Relaxed structures from a DFT study of Si on Hf's site in HfO2 (Pca21)

They can include metastable forms and reference structures, such as a clean host or a free molecule. Learned potentials proposed many of the starting structures, and made any amorphous part.

A periodic cell (Hf63O128Si, charge -2), relaxed in r2SCAN:
192
Lattice="0 10.0601 10.1175 0 10.0601 -10.1175 -10.4923 10.0601 0" pbc="T T T"
O -3.825 14.91 -8.852
O -6.443 15.257 -8.86
O -1.394 10.159 -8.762
O -9.009 19.82 -8.762
O -1.926 12.939 -8.279
O -7.117 17.897 -8.279
Hf -0.179 8.93 -7.643
Hf -2.788 11.198 -7.615
Hf -5.418 13.909 -7.581
Hf -8.049 16.262 -7.582
O -1.407 10.272 -6.28
O -4.046 14.903 -6.325
O -6.667 15.268 -6.32
O -9.309 19.952 -6.303
O -0.708 7.894 -5.775
O -3.331 12.227 -5.758
O -5.95 12.909 -5.776
O -0.705 12.923 -5.789
O -8.57 17.261 -5.765
O -3.341 17.269 -5.785
O -5.951 17.954 -5.757
O -8.606 22.313 -5.814
Hf -2.438 8.881 -5.058
Hf -5.063 11.23 -5.056
Hf -2.455 13.907 -5.057
Hf -10.326 16.279 -5.066
Hf -5.076 16.264 -5.052
Hf -7.709 18.953 -5.06
Hf -10.333 21.295 -5.051
Hf -7.693 13.903 -5.04
O -1.204 5.223 -3.797
O -3.826 9.874 -3.8
O -6.451 10.234 -3.795
O -1.206 10.242 -3.775
O -9.072 14.91 -3.794
O -3.827 14.904 -3.799
O -6.453 15.278 -3.791
O -1.199 15.251 -3.793
O -9.08 19.937 -3.789
O -3.841 19.912 -3.799
O -6.462 20.315 -3.799
O -9.072 24.972 -3.786
O -1.917 12.904 -3.254
O -9.792 17.266 -3.251
O -1.892 17.886 -3.319
O -7.178 22.976 -3.255
O -1.92 7.887 -3.242
O -4.538 12.227 -3.241
O -7.155 12.905 -3.242
O -4.552 17.26 -3.244
O -7.18 17.957 -3.249
O -9.791 22.3 -3.247
Hf -0.154 3.877 -2.532
Hf -2.801 6.206 -2.525
Hf -5.416 8.892 -2.521
Hf -0.176 8.882 -2.521
Hf -8.064 11.181 -2.501
Hf -2.792 11.227 -2.527
Hf -5.424 13.906 -2.525
Hf -0.174 13.917 -2.52
Hf -8.04 16.269 -2.531
Hf -2.794 16.267 -2.527
Hf -5.435 18.947 -2.526
Hf -8.053 21.299 -2.525
O -1.654 20.052 -1.419
O -1.426 5.258 -1.268
O -4.013 9.86 -1.269
O -1.417 10.248 -1.262
O -6.575 10.315 -1.252
O -9.26 14.939 -1.279
O -4.04 14.89 -1.263
O -6.652 15.296 -1.267
O -1.425 15.266 -1.266
O -9.308 19.94 -1.27
O -4.157 19.984 -1.269
O -6.715 20.298 -1.268
O -9.292 24.934 -1.259
O -3.334 7.206 -0.72
O -5.948 7.885 -0.74
O -0.708 7.894 -0.712
O -3.326 12.228 -0.721
O -8.585 12.269 -0.711
O -5.938 12.946 -0.701
O -0.717 12.906 -0.723
O -8.59 17.28 -0.734
O -3.346 17.261 -0.74
O -5.968 17.944 -0.714
O -0.678 17.918 -0.685
O -8.582 22.292 -0.713
O -3.289 22.289 -0.702
O -5.958 22.973 -0.74
O -0.582 3.063 -0.598
O -8.525 27.219 -0.629
Hf -2.447 3.862 0.021
Hf -5.08 6.208 0.003
Hf -7.712 8.899 -0.002
Hf -2.455 8.887 0
Hf -5.068 11.233 -0.002
Si -10.196 11.722 -0.01
Hf -7.674 13.949 0.016
Hf -2.453 13.912 0.006
Hf -10.323 16.263 -0.001
Hf -5.064 16.267 -0.002
Hf -7.716 18.947 -0.002
Hf -2.466 18.951 0.043
Hf -10.33 21.294 0
Hf -5.106 21.3 0.011
Hf -7.699 23.98 0
Hf -10.311 26.313 0.036
O -9.093 19.933 1.247
O -1.208 5.247 1.282
O -3.831 9.873 1.259
O -6.44 10.24 1.265
O -1.216 10.249 1.255
O -9.071 14.933 1.261
O -3.834 14.892 1.264
O -1.201 15.226 1.267
O -6.45 15.286 1.27
O -3.925 19.904 1.253
O -6.492 20.317 1.259
O -9.069 24.926 1.283
O -9.754 12.308 1.684
O -4.529 7.206 1.802
O -1.925 7.892 1.806
O -4.539 12.232 1.825
O -7.15 12.909 1.796
O -1.92 12.898 1.816
O -9.786 17.278 1.798
O -4.548 17.252 1.815
O -1.89 17.843 1.802
O -7.175 17.951 1.808
O -9.796 22.282 1.811
O -4.537 22.296 1.805
O -7.158 22.966 1.802
O -9.795 27.286 1.847
Hf -0.187 3.869 2.536
Hf -2.797 6.21 2.538
Hf -5.427 8.876 2.535
Hf -0.179 8.891 2.517
Hf -8.069 11.201 2.498
Hf -2.804 11.226 2.537
Hf -5.431 13.906 2.537
Hf -0.172 13.902 2.548
Hf -2.8 16.241 2.544
Hf -8.054 16.275 2.544
Hf -5.431 18.945 2.518
Hf -8.05 21.29 2.522
O -1.431 5.224 3.807
O -4.048 9.879 3.79
O -6.681 10.243 3.784
O -1.415 10.244 3.779
O -9.306 14.925 3.801
O -4.057 14.886 3.809
O -6.68 15.271 3.793
O -1.426 15.264 3.801
O -9.286 19.935 3.759
O -4.03 19.919 3.785
O -6.658 20.309 3.789
O -9.298 24.96 3.807
O -0.703 7.882 4.307
O -5.966 12.911 4.343
O -8.582 17.273 4.344
O -3.328 17.254 4.349
O -5.951 17.938 4.327
O -8.576 22.304 4.318
O -3.327 12.228 4.355
O -0.714 12.917 4.355
Hf -2.433 8.879 5.071
Hf -5.082 11.231 5.058
Hf -7.714 13.915 5.06
Hf -2.449 13.906 5.085
Hf -10.33 16.287 5.094
Hf -5.079 16.265 5.066
Hf -7.694 18.951 5.061
Hf -10.317 21.283 5.056
O -9.074 19.984 6.247
O -1.2 10.256 6.296
O -3.829 14.904 6.33
O -6.449 15.271 6.318
O -7.153 17.933 6.848
O -4.558 12.238 6.852
O -1.91 12.926 6.919
O -9.788 17.274 6.895
O -4.542 17.268 6.865
O -9.782 22.312 6.872
Hf -2.814 11.208 7.593
Hf -5.423 13.919 7.583
Hf -8.052 16.282 7.616
Hf -0.17 8.93 7.688
O -8.994 19.645 8.674
O -6.657 15.266 8.845
O -4.047 14.905 8.853

A periodic cell (Hf63O128Si, charge -1, atomic moments summing to 0.6 μB), relaxed in r2SCAN:
192
Lattice="0 10.0601 10.1175 0 10.0601 -10.1175 -10.4923 10.0601 0" pbc="T T T"
O -3.831 14.911 -8.853
O -6.447 15.269 -8.856
O -1.321 10.239 -8.817
O -9.027 19.902 -8.8
O -1.932 12.96 -8.261
O -7.14 17.928 -8.283
Hf -0.175 8.952 -7.653
Hf -2.778 11.21 -7.618
Hf -5.421 13.913 -7.578
Hf -8.048 16.274 -7.581
O -1.401 10.271 -6.305
O -4.047 14.906 -6.323
O -6.669 15.272 -6.319
O -9.294 19.953 -6.316
O -0.702 7.9 -5.782
O -3.329 12.23 -5.761
O -5.952 12.915 -5.768
O -0.704 12.928 -5.782
O -8.57 17.26 -5.76
O -3.341 17.272 -5.786
O -5.951 17.952 -5.763
O -8.603 22.321 -5.825
Hf -2.433 8.885 -5.064
Hf -5.059 11.233 -5.059
Hf -10.329 16.285 -5.065
Hf -7.704 18.946 -5.054
Hf -10.325 21.298 -5.055
Hf -7.697 13.908 -5.04
Hf -2.459 13.909 -5.05
Hf -5.077 16.265 -5.05
O -1.198 5.22 -3.79
O -3.827 9.873 -3.801
O -6.455 10.243 -3.793
O -1.205 10.245 -3.788
O -9.083 14.898 -3.786
O -3.83 14.906 -3.793
O -6.457 15.276 -3.79
O -1.199 15.26 -3.79
O -9.077 19.939 -3.795
O -3.832 19.92 -3.797
O -6.455 20.31 -3.798
O -9.068 24.974 -3.784
O -1.918 12.909 -3.25
O -1.899 17.902 -3.307
O -9.787 22.301 -3.253
O -7.171 22.974 -3.259
O -1.916 7.881 -3.249
O -4.542 12.23 -3.241
O -7.171 12.913 -3.22
O -9.788 17.262 -3.245
O -4.55 17.262 -3.244
O -7.174 17.95 -3.246
Hf -0.152 3.866 -2.541
Hf -2.792 6.199 -2.515
Hf -5.414 8.887 -2.522
Hf -0.176 8.884 -2.528
Hf -8.06 11.169 -2.521
Hf -2.795 11.23 -2.528
Hf -5.427 13.909 -2.523
Hf -0.173 13.92 -2.519
Hf -8.042 16.266 -2.529
Hf -2.792 16.273 -2.522
Hf -5.424 18.949 -2.523
Hf -8.047 21.298 -2.525
O -1.562 20.146 -1.388
O -1.414 5.185 -1.258
O -4.019 9.862 -1.268
O -1.415 10.244 -1.268
O -6.6 10.301 -1.254
O -9.265 14.897 -1.261
O -4.043 14.895 -1.259
O -6.65 15.3 -1.264
O -1.423 15.27 -1.264
O -9.299 19.934 -1.271
O -4.113 19.971 -1.268
O -6.695 20.303 -1.268
O -9.29 24.947 -1.258
O -3.326 7.197 -0.716
O -5.951 7.893 -0.734
O -0.712 7.875 -0.725
O -3.335 12.235 -0.722
O -5.969 12.931 -0.703
O -0.715 12.91 -0.721
O -8.582 17.264 -0.725
O -3.336 17.276 -0.733
O -0.69 17.927 -0.7
O -5.962 17.95 -0.713
O -8.579 22.295 -0.717
O -3.302 22.294 -0.705
O -5.958 22.975 -0.734
O -8.537 27.259 -0.657
O -0.612 2.907 -0.593
O -8.63 12.225 -0.64
Hf -2.465 3.85 0.038
Hf -5.086 6.211 -0.001
Hf -7.726 8.917 -0.008
Hf -2.454 8.887 0
Hf -5.068 11.231 -0.002
Hf -2.452 13.918 0.008
Hf -7.655 13.967 0.025
Hf -10.316 16.262 0.003
Hf -5.052 16.281 0
Hf -7.706 18.947 -0.001
Hf -2.438 18.982 0.02
Hf -10.324 21.297 0
Hf -5.094 21.299 0.007
Hf -7.7 23.983 0.004
Hf -10.311 26.327 0.027
Si -10.117 11.8 0.11
O -9.084 19.936 1.249
O -1.209 5.248 1.28
O -3.83 9.877 1.258
O -6.438 10.247 1.269
O -1.212 10.249 1.252
O -9.074 14.921 1.273
O -3.828 14.904 1.269
O -6.452 15.281 1.263
O -1.201 15.256 1.271
O -3.89 19.917 1.255
O -6.476 20.315 1.259
O -9.072 24.947 1.281
O -9.796 12.3 1.701
O -4.536 7.207 1.802
O -1.924 7.895 1.807
O -4.542 12.239 1.817
O -7.167 12.915 1.807
O -1.918 12.91 1.816
O -9.786 17.276 1.797
O -4.544 17.258 1.818
O -1.899 17.909 1.811
O -7.169 17.951 1.811
O -9.791 22.291 1.811
O -4.535 22.302 1.802
O -7.159 22.973 1.806
O -9.787 27.321 1.828
Hf -2.805 6.218 2.537
Hf -5.423 8.877 2.534
Hf -0.176 8.894 2.519
Hf -8.026 11.198 2.523
Hf -2.801 11.233 2.534
Hf -5.422 13.913 2.542
Hf -0.17 13.914 2.545
Hf -8.05 16.281 2.548
Hf -2.79 16.265 2.539
Hf -5.418 18.952 2.52
Hf -8.046 21.294 2.525
Hf -0.202 3.913 2.567
O -1.431 5.228 3.805
O -4.045 9.882 3.79
O -6.671 10.245 3.79
O -1.412 10.25 3.776
O -9.306 14.935 3.81
O -4.05 14.896 3.807
O -6.675 15.275 3.792
O -1.425 15.273 3.802
O -9.284 19.938 3.762
O -4.024 19.927 3.783
O -6.652 20.313 3.788
O -9.297 24.968 3.806
O -0.703 7.888 4.313
O -3.324 12.234 4.35
O -5.962 12.911 4.34
O -8.578 17.278 4.343
O -3.325 17.26 4.347
O -5.945 17.944 4.332
O -8.574 22.303 4.327
O -0.706 12.923 4.357
Hf -2.436 8.884 5.065
Hf -5.072 11.236 5.066
Hf -7.707 13.92 5.063
Hf -2.447 13.913 5.08
Hf -10.327 16.297 5.103
Hf -5.071 16.268 5.069
Hf -7.686 18.953 5.056
Hf -10.317 21.286 5.052
O -1.2 10.254 6.29
O -3.821 14.906 6.331
O -6.445 15.274 6.319
O -9.07 19.97 6.254
O -4.549 12.241 6.856
O -1.901 12.924 6.912
O -9.782 17.276 6.892
O -4.534 17.263 6.875
O -7.153 17.944 6.855
O -9.78 22.292 6.889
Hf -2.796 11.213 7.592
Hf -5.42 13.918 7.587
Hf -8.047 16.282 7.613
Hf -0.17 8.93 7.662
O -9.081 19.741 8.721
O -6.659 15.27 8.848
O -4.048 14.903 8.856

A periodic cell (Hf63O128Si, charge +1, atomic moments summing to 0.9 μB), relaxed in r2SCAN:
192
Lattice="0 10.0601 10.1175 0 10.0601 -10.1175 -10.4923 10.0601 0" pbc="T T T"
O -0.919 10.284 -9.119
O -3.825 14.912 -8.843
O -6.446 15.277 -8.842
O -1.901 12.925 -8.295
O -7.148 17.949 -8.299
Hf -0.135 8.92 -7.648
Hf -2.805 11.284 -7.563
Hf -5.435 13.92 -7.558
Hf -8.037 16.254 -7.573
O -1.397 10.251 -6.425
O -9.254 19.931 -6.358
O -4.043 14.904 -6.319
O -6.673 15.264 -6.31
O -0.694 7.902 -5.811
O -3.34 12.233 -5.78
O -5.96 12.909 -5.76
O -0.708 12.894 -5.792
O -8.574 17.26 -5.781
O -3.338 17.268 -5.793
O -5.949 17.936 -5.777
O -8.58 22.312 -5.798
Hf -2.437 8.893 -5.089
Hf -10.327 16.287 -5.066
Hf -7.688 18.936 -5.055
Hf -10.307 21.281 -5.075
Hf -5.088 11.218 -5.04
Hf -7.707 13.897 -5.037
Hf -2.447 13.916 -5.049
Hf -5.074 16.259 -5.04
O -1.187 5.213 -3.783
O -3.832 9.859 -3.799
O -6.462 10.247 -3.773
O -1.212 10.235 -3.844
O -9.089 14.893 -3.787
O -3.828 14.897 -3.792
O -1.2 15.244 -3.797
O -6.458 15.254 -3.787
O -9.08 19.922 -3.811
O -3.832 19.915 -3.799
O -6.455 20.303 -3.787
O -9.072 24.953 -3.792
O -1.915 7.86 -3.286
O -1.921 12.895 -3.256
O -9.782 17.256 -3.253
O -7.171 17.93 -3.257
O -1.896 17.893 -3.323
O -9.793 22.278 -3.266
O -7.168 22.97 -3.251
O -4.552 12.226 -3.247
O -7.198 12.9 -3.206
O -4.547 17.255 -3.247
Hf -0.134 3.846 -2.58
Hf -2.778 6.184 -2.505
Hf -5.426 8.872 -2.527
Hf -0.184 8.876 -2.547
Hf -8.107 11.224 -2.474
Hf -2.808 11.227 -2.53
Hf -5.433 13.901 -2.517
Hf -0.173 13.895 -2.525
Hf -8.041 16.262 -2.524
Hf -2.789 16.263 -2.534
Hf -5.427 18.944 -2.519
Hf -8.048 21.285 -2.529
O -1.663 20.061 -1.457
O -4.073 9.871 -1.261
O -1.436 10.214 -1.29
O -4.058 14.885 -1.255
O -6.663 15.274 -1.259
O -1.43 15.25 -1.268
O -9.314 19.917 -1.266
O -4.15 19.974 -1.254
O -6.716 20.294 -1.254
O -9.288 24.964 -1.264
O -1.406 5.01 -1.245
O -6.752 10.206 -1.244
O -9.292 14.849 -1.248
O -0.729 7.815 -0.769
O -3.341 17.274 -0.753
O -8.589 27.371 -0.768
O -3.311 7.174 -0.716
O -5.94 7.88 -0.712
O -3.344 12.235 -0.726
O -6.023 12.869 -0.725
O -0.714 12.898 -0.724
O -8.577 17.238 -0.72
O -5.971 17.93 -0.724
O -0.724 17.881 -0.736
O -8.577 22.298 -0.729
O -3.232 22.296 -0.72
O -5.935 22.973 -0.726
O -0.432 2.384 -0.635
O -8.679 12.211 -0.547
Hf -5.079 6.199 0.003
Hf -7.673 8.843 0.044
Hf -2.448 8.873 0
Hf -5.067 11.231 0.022
Hf -2.454 13.912 0.006
Hf -7.679 13.96 0.039
Hf -10.308 16.247 0.017
Hf -5.062 16.271 -0.003
Hf -7.699 18.928 0.009
Hf -2.451 18.94 -0.014
Hf -10.314 21.292 0.001
Hf -5.081 21.298 0.018
Hf -7.695 23.971 0.003
Hf -10.319 26.313 -0.007
Hf -2.512 3.859 0.086
Si -10.034 11.184 0.266
O -8.987 10.005 1.214
O -1.189 10.232 1.24
O -1.187 5.196 1.27
O -3.798 9.876 1.264
O -6.398 10.237 1.291
O -9.064 14.9 1.287
O -3.81 14.924 1.273
O -6.438 15.278 1.264
O -1.193 15.297 1.272
O -9.055 19.937 1.272
O -3.746 19.989 1.267
O -6.413 20.293 1.268
O -9.063 24.966 1.269
O -4.526 7.204 1.801
O -1.897 7.875 1.789
O -9.79 12.186 1.754
O -4.524 12.25 1.797
O -7.147 12.936 1.822
O -1.905 12.92 1.807
O -9.77 17.269 1.787
O -4.504 17.295 1.785
O -7.148 17.942 1.822
O -1.882 18.005 1.823
O -9.779 22.293 1.808
O -4.524 22.336 1.8
O -7.152 22.964 1.803
O -9.734 27.373 1.76
Hf -0.149 3.834 2.544
Hf -0.16 8.887 2.527
Hf -2.779 11.238 2.532
Hf -5.391 13.931 2.547
Hf -0.166 13.913 2.534
Hf -2.772 16.292 2.532
Hf -5.403 18.941 2.547
Hf -8.033 21.293 2.539
Hf -2.781 6.218 2.556
Hf -5.38 8.877 2.55
Hf -7.964 11.262 2.573
Hf -8.038 16.275 2.558
O -1.415 5.199 3.793
O -4.024 9.884 3.79
O -6.638 10.242 3.812
O -1.401 10.245 3.763
O -9.287 14.908 3.805
O -4.025 14.918 3.802
O -6.649 15.28 3.796
O -1.416 15.28 3.802
O -9.275 19.92 3.82
O -4.035 19.941 3.794
O -6.658 20.303 3.803
O -9.291 24.971 3.796
O -0.708 7.869 4.294
O -3.322 12.239 4.34
O -5.952 12.906 4.328
O -0.701 12.913 4.337
O -8.571 17.265 4.346
O -3.33 17.277 4.327
O -5.945 17.948 4.345
O -8.57 22.292 4.322
Hf -2.43 8.883 5.057
Hf -5.066 11.231 5.071
Hf -7.689 13.927 5.068
Hf -2.441 13.912 5.07
Hf -10.326 16.276 5.085
Hf -5.062 16.27 5.077
Hf -7.695 18.947 5.083
Hf -10.319 21.289 5.052
O -1.19 10.242 6.272
O -3.808 14.905 6.335
O -6.444 15.268 6.32
O -9.066 19.91 6.4
O -9.759 22.308 6.82
O -4.546 12.245 6.857
O -1.875 12.903 6.882
O -4.522 17.249 6.89
O -9.788 17.262 6.868
O -7.139 17.923 6.855
Hf -0.208 8.91 7.645
Hf -2.804 11.22 7.569
Hf -5.422 13.915 7.591
Hf -8.056 16.264 7.579
O -4.054 14.895 8.868
O -6.674 15.278 8.858
O -9.529 20.136 8.983

A periodic cell (Hf63O128Si, charge +3, atomic moments summing to 0.9 μB), relaxed in r2SCAN:
192
Lattice="0 10.0601 10.1175 0 10.0601 -10.1175 -10.4923 10.0601 0" pbc="T T T"
O -1.068 10.396 -8.945
O -3.822 14.908 -8.845
O -6.449 15.276 -8.841
O -1.941 12.973 -8.228
O -7.122 17.928 -8.217
Hf -0.17 8.912 -7.62
Hf -2.787 11.265 -7.571
Hf -5.414 13.909 -7.568
Hf -8.044 16.224 -7.554
O -1.403 10.246 -6.365
O -9.249 19.926 -6.43
O -4.032 14.903 -6.317
O -6.657 15.279 -6.315
O -0.696 7.9 -5.824
O -3.337 12.226 -5.772
O -5.961 12.911 -5.779
O -0.699 12.91 -5.762
O -8.571 17.259 -5.772
O -3.334 17.274 -5.788
O -8.566 22.286 -5.816
O -5.924 17.956 -5.745
Hf -2.451 8.898 -5.058
Hf -7.701 13.924 -5.069
Hf -10.326 16.299 -5.054
Hf -7.675 18.936 -5.056
Hf -10.307 21.282 -5.074
Hf -5.078 11.227 -5.048
Hf -2.449 13.9 -5.046
Hf -5.064 16.259 -5.043
O -1.19 5.223 -3.789
O -3.847 9.858 -3.784
O -1.213 10.246 -3.814
O -6.475 10.273 -3.762
O -9.084 14.906 -3.787
O -3.836 14.887 -3.788
O -6.455 15.273 -3.788
O -1.21 15.257 -3.79
O -9.077 19.924 -3.834
O -3.84 19.931 -3.808
O -6.449 20.305 -3.79
O -9.076 24.934 -3.8
O -1.908 7.865 -3.275
O -4.554 12.237 -3.253
O -7.173 12.935 -3.27
O -1.929 17.908 -3.286
O -9.781 22.278 -3.266
O -7.149 22.961 -3.251
O -1.927 12.902 -3.234
O -9.779 17.262 -3.238
O -4.532 17.251 -3.236
O -7.154 17.943 -3.249
Hf -0.135 3.889 -2.576
Hf -8.027 11.31 -2.558
Hf -2.784 6.199 -2.506
Hf -5.466 8.864 -2.51
Hf -0.189 8.884 -2.532
Hf -2.828 11.231 -2.519
Hf -5.42 13.916 -2.535
Hf -0.174 13.888 -2.526
Hf -2.809 16.221 -2.525
Hf -8.03 16.278 -2.522
Hf -5.408 18.943 -2.525
Hf -8.038 21.283 -2.532
O -1.392 5.079 -1.252
O -6.985 10.11 -1.256
O -1.459 10.22 -1.266
O -4.066 14.883 -1.252
O -6.666 15.25 -1.254
O -1.425 15.259 -1.26
O -9.291 19.922 -1.266
O -3.987 19.942 -1.274
O -1.505 20.225 -1.286
O -6.647 20.302 -1.261
O -9.285 24.984 -1.265
O -4.152 9.904 -1.246
O -9.276 14.836 -1.245
O -6.119 12.789 -0.796
O -0.749 17.916 -0.754
O -8.651 27.449 -0.842
O -3.311 7.189 -0.712
O -0.719 7.846 -0.739
O -5.943 7.856 -0.69
O -3.372 12.255 -0.71
O -0.712 12.9 -0.711
O -8.563 17.239 -0.71
O -3.338 17.243 -0.72
O -5.947 17.942 -0.726
O -8.57 22.295 -0.729
O -3.242 22.304 -0.737
O -5.922 22.971 -0.709
O -8.835 12.097 -0.6
O -0.592 2.621 -0.428
Hf -5.053 6.173 0.015
Hf -2.448 8.872 0.03
Hf -7.707 13.937 0.03
Hf -2.449 13.916 0.013
Hf -10.307 16.266 0.017
Hf -5.083 16.264 0.01
Hf -7.684 18.942 0.014
Hf -2.488 18.876 0.048
Hf -10.31 21.29 0.014
Hf -5.054 21.283 0.013
Hf -7.689 23.959 0.015
Hf -10.325 26.314 -0.011
Hf -2.467 3.862 0.077
Hf -7.63 8.739 0.144
Hf -5.069 11.257 0.061
Si -10.232 11.343 0.384
O -9.097 10.04 0.995
O -6.467 15.242 1.249
O -1.202 5.234 1.275
O -3.798 9.889 1.281
O -6.415 10.204 1.29
O -1.182 10.244 1.268
O -9.082 14.891 1.282
O -3.831 14.911 1.277
O -1.2 15.311 1.274
O -9.052 19.932 1.296
O -3.782 19.956 1.273
O -6.422 20.303 1.268
O -9.079 24.979 1.259
O -9.709 27.412 1.725
O -4.517 7.205 1.802
O -1.899 7.896 1.825
O -9.808 12.207 1.817
O -4.53 12.25 1.811
O -7.153 12.893 1.781
O -1.91 12.931 1.813
O -9.78 17.263 1.806
O -4.517 17.283 1.794
O -7.142 17.931 1.804
O -1.9 17.989 1.817
O -9.776 22.299 1.815
O -4.524 22.311 1.787
O -7.163 22.976 1.822
Hf -7.985 11.228 2.533
Hf -2.763 11.245 2.544
Hf -0.172 13.915 2.533
Hf -8.042 16.277 2.548
Hf -0.18 3.878 2.56
Hf -2.786 6.216 2.552
Hf -5.35 8.873 2.577
Hf -0.152 8.888 2.554
Hf -5.405 13.934 2.558
Hf -2.797 16.264 2.552
Hf -5.416 18.948 2.553
Hf -8.034 21.299 2.561
O -1.407 5.212 3.801
O -4.014 9.89 3.8
O -6.637 10.25 3.798
O -1.404 10.255 3.795
O -9.277 14.895 3.796
O -4.033 14.918 3.803
O -6.657 15.275 3.791
O -1.415 15.279 3.802
O -4.034 19.939 3.797
O -6.665 20.296 3.812
O -9.288 24.975 3.794
O -9.287 19.929 3.875
O -0.709 7.882 4.348
O -5.951 12.911 4.324
O -0.705 12.914 4.341
O -8.582 17.265 4.331
O -3.336 17.278 4.336
O -5.963 17.951 4.349
O -3.322 12.241 4.357
O -8.578 22.292 4.358
Hf -2.454 8.896 5.039
Hf -10.328 16.236 5.044
Hf -5.084 11.232 5.056
Hf -7.693 13.902 5.064
Hf -2.449 13.933 5.064
Hf -5.072 16.281 5.086
Hf -7.706 18.934 5.093
Hf -10.335 21.312 5.087
O -1.216 10.232 6.33
O -3.816 14.908 6.338
O -6.45 15.262 6.323
O -9.076 19.892 6.52
O -9.786 17.217 6.821
O -7.145 17.898 6.834
O -9.759 22.328 6.85
O -4.528 12.249 6.861
O -1.868 12.92 6.884
O -4.537 17.262 6.9
Hf -0.243 8.744 7.529
Hf -2.836 11.279 7.523
Hf -5.423 13.926 7.603
Hf -8.042 16.231 7.564
O -4.035 14.895 8.867
O -6.675 15.275 8.859
O -0.057 10.367 8.965

A periodic cell (Hf31O64Si, charge +2), relaxed in r2SCAN:
96
Lattice="10.4923 0 0 5.2462 -10.0601 0 5.2462 0 -10.1175" pbc="T T T"
Hf 15.905 -8.86 -10.093
Hf 13.312 -6.069 -10.068
Hf 10.652 -3.877 -10.103
Hf 15.884 -3.812 -10.111
Hf 8.065 -1.218 -10.092
Hf 18.369 -6.147 -10.013
Si 10.929 -9.139 -9.708
O 20.038 -9.879 -9.07
O 14.614 -9.882 -8.853
O 11.887 -5.214 -8.82
O 17.121 -5.157 -8.801
O 9.265 -4.836 -8.836
O 14.51 -4.802 -8.838
O 6.773 -0.117 -8.825
O 12.007 -0.103 -8.83
O 11.219 -7.992 -8.368
O 16.482 -7.783 -8.365
O 8.646 -7.235 -8.413
O 11.223 -2.82 -8.36
O 13.829 -7.18 -8.327
O 5.983 -2.805 -8.327
O 8.599 -2.158 -8.307
O 13.831 -2.122 -8.278
Hf 18.195 -8.812 -7.559
Hf 10.33 -6.222 -7.588
Hf 5.088 -1.189 -7.558
Hf 10.356 -1.17 -7.563
Hf 13.025 -8.837 -7.508
Hf 15.547 -6.17 -7.54
Hf 7.717 -3.815 -7.536
Hf 12.923 -3.81 -7.547
O 9.07 -9.869 -6.398
O 14.342 -9.882 -6.319
O 6.436 -5.194 -6.301
O 11.678 -5.202 -6.3
O 9.069 -4.871 -6.323
O 14.3 -4.829 -6.3
O 6.464 -0.171 -6.32
O 11.7 -0.171 -6.287
O 7.131 -7.852 -5.831
O 12.387 -7.854 -5.784
O 9.751 -7.238 -5.837
O 14.993 -7.219 -5.804
O 7.143 -2.838 -5.776
O 12.378 -2.833 -5.782
O 4.52 -2.153 -5.776
O 9.769 -2.197 -5.814
Hf 10.65 -8.892 -5.065
Hf 8.033 -6.202 -5.053
Hf 13.267 -1.163 -5.06
Hf 15.889 -8.884 -5.047
Hf 13.269 -6.185 -5.021
Hf 5.404 -3.825 -5.045
Hf 10.646 -3.84 -5.013
Hf 8.046 -1.168 -5.043
O 9.245 -9.863 -3.818
O 14.526 -9.868 -3.824
O 6.647 -5.206 -3.788
O 11.911 -5.218 -3.758
O 9.275 -4.876 -3.791
O 14.536 -4.832 -3.778
O 6.632 -0.202 -3.792
O 11.891 -0.211 -3.714
O 5.992 -7.855 -3.326
O 11.174 -7.867 -3.283
O 8.553 -7.231 -3.265
O 3.312 -2.196 -3.277
O 8.603 -2.205 -3.298
O 13.88 -7.225 -3.227
O 11.196 -2.864 -3.208
O 5.948 -2.847 -3.247
Hf 7.663 -8.908 -2.556
Hf 5.131 -6.175 -2.616
Hf 12.911 -8.891 -2.549
Hf 10.289 -6.215 -2.525
Hf 12.922 -3.856 -2.507
Hf 7.693 -3.825 -2.53
Hf 5.039 -1.177 -2.538
Hf 10.269 -1.128 -2.456
O 14.084 -10.055 -1.409
O 8.944 -9.908 -1.266
O 6.442 -5.234 -1.253
O 9.063 -4.818 -1.256
O 11.634 -5.218 -1.219
O 3.828 -5.126 -1.231
O 6.305 -0.157 -1.236
O 1.024 -0.047 -1.04
O 9.635 -7.262 -0.754
O 4.487 -2.26 -0.776
O 6.976 -7.78 -0.712
O 12.462 -7.846 -0.749
O 5.44 -7.738 -0.675
O 1.912 -2.864 -0.724
O 7.138 -2.857 -0.736
O 9.754 -2.197 -0.721
Hf 8.011 -1.18 -0.008
